Relaxed structures: TiFeO3

In TiFeO3, every Fe atom was replaced by V or Mn. Each began in the structure of TiFeO3, and the atoms and the lattice relaxed within its symmetry.

TiFeO3 (R3c), spin-polarized, relaxed in r2SCAN (VASP):
{"group": "R3c", "cell": {"a": 5.105, "c": 13.691}, "sites": [["Fe", "6a", 0, 0, 0.0009], ["O", "18b", 0.0349, 0.3427, 0.2722], ["Ti", "6a", 0, 0, 0.2056]]}

TiMnO3 (R3c), spin-polarized, not the ground state, relaxed in r2SCAN (VASP):
{"group": "R3c", "cell": {"a": 5.191, "c": 13.771}, "sites": [["Mn", "6a", 0, 0, 0.4899], ["O", "18b", 0.0545, 0.3426, 0.2741], ["Ti", "6a", 0, 0, 0.2109]]}

TiMnO3 (R3c), spin-polarized, not the ground state, relaxed in LDA (CP2K):
{"group": "R3c", "cell": {"a": 5.091, "c": 13.579}, "sites": [["Mn", "6a", 0, 0, 0.4924], ["O", "18b", 0.0486, 0.3461, 0.2734], ["Ti", "6a", 0, 0, 0.2103]]}
